Magnetic moments of BaFe2Mn2O8 (R-3)

The starting structure is that of BaNi2V2O8 (R-3), with Ni replaced by Mn, and V replaced by Fe.

VASP relaxed the atoms and the lattice in PBE+U, with PBE PAW potentials (O, Mn_pv, Fe_pv, Ba_sv_GW), a 520 eV cutoff, Gaussian smearing of 0.05 eV, U = 3.9 eV on Mn d, U = 5.3 eV on Fe d and 5×5×5 k-points along the computed cell's own vectors. r2SCAN was run once at that geometry, with no U, from the same starting spins. The spins are collinear and spin–orbit coupling is left out, so no moment has an orbital part. An atom's moment is the part within a sphere round it, so the atoms' moments needn't add up to the cell's. In a test, such moments on V to Ni lay typically 0.2 to 0.4 μB from measured ordered moments. In a test, a search of spin orders like the one below ended with antiparallel spins for three in four known antiferromagnets, and with parallel ones for seven in eight ferromagnets.

Computing times, on virtual CPUs of a shared Intel Xeon server
Method | k-points | Work | Runs | Total CPU time
PBE+U (VASP) | 5×5×5 | 1 cell of 26 atoms, relaxed | 10 | 7.5 h
r2SCAN (VASP) | 5×5×5 | 1 cell of 26 atoms, fixed geometry | 1 | 2.4 h
A total includes any relaxation, mostly from another method's geometry, and further runs for band edges, spin states, other properties or references, whose cells and meshes can differ.

The PBE+U formation energy is against the pure elements, each relaxed by the same method but with no U on Mn or Fe. It includes the fitted corrections of Wang et al. (2021) that the Materials Project uses: −0.687 eV for each O, −1.668 eV for each Mn and −2.256 eV for each Fe. In a test on known compounds, such values lay typically 0.05 eV per atom from measured enthalpies, and over 0.18 in one case of ten. It doesn't show whether the crystal is stable against other compounds.

Net spin moment of the 26-atom cell: PBE+U gives 0.00 μB, r2SCAN gives 0.00 μB
Formation energy: PBE+U gives −1.960 eV/atom
Volume: PBE+U gives 14.29 Å³ per atom

In PBE+U the state given has antiparallel spins that cancel, and a gap at the computed k-points. Its spins started with sizes of 5 μB on Mn and 5 μB on Fe. The cell was doubled to hold this order. The crystal was first relaxed from a start with parallel spins, and two other patterns of signs were then tried at that geometry. The lower lay 11 meV per atom of Fe or Mn below the first state, so it was relaxed in its turn and is the one given. The first had parallel spins, with a net moment of 32.00 μB for this cell. An order that wasn't tried may lie lower. The relaxation kept the symmetry of the atoms and their starting spins. Any distortions of under 0.02 Å were then averaged out.

The crystal is trigonal (R-3). Its 26-atom cell in extended XYZ format, in Å:
26
Lattice="2.467 4.2729 0 -2.467 4.2729 0 -2.467 -1.4243 17.6176" pbc="T T T"
O -2.467 4.273 9.607
O -2.467 4.273 16.819
O -0.914 1.561 12.132
O -0.658 4.284 12.132
O -3.362 2.7 12.132
O -1.553 2.712 14.295
O -1.809 -0.011 14.295
O -1.572 5.846 14.295
O 0 2.849 0.798
O 0 2.849 8.011
O -0.914 4.41 3.323
O -0.658 7.133 3.323
O -0.895 1.276 3.323
O -1.553 5.56 5.486
O -1.809 2.837 5.486
O 0.895 4.421 5.486
Mn 0 2.849 13.198
Mn -2.467 1.424 13.229
Mn 0 5.697 4.389
Mn -2.467 4.273 4.42
Fe -2.467 4.273 11.375
Fe -2.467 4.273 15.051
Fe 0 2.849 2.567
Fe 0 2.849 6.242
Ba 0 0 0
Ba -2.467 1.424 8.809

Spin moments in μB, in the same order of atoms:
PBE+U: −0.31 −0.31 −0.10 −0.10 −0.10 −0.10 −0.10 −0.10 0.31 0.31 0.10 0.10 0.10 0.10 0.10 0.10 2.92 2.92 −2.92 −2.92 −4.13 −4.13 4.13 4.13 0.00 0.00
r2SCAN: −0.38 −0.38 −0.07 −0.07 −0.07 −0.07 −0.07 −0.07 0.38 0.38 0.07 0.07 0.07 0.07 0.07 0.07 2.67 2.67 −2.67 −2.67 −3.89 −3.89 3.89 3.89 0.00 0.00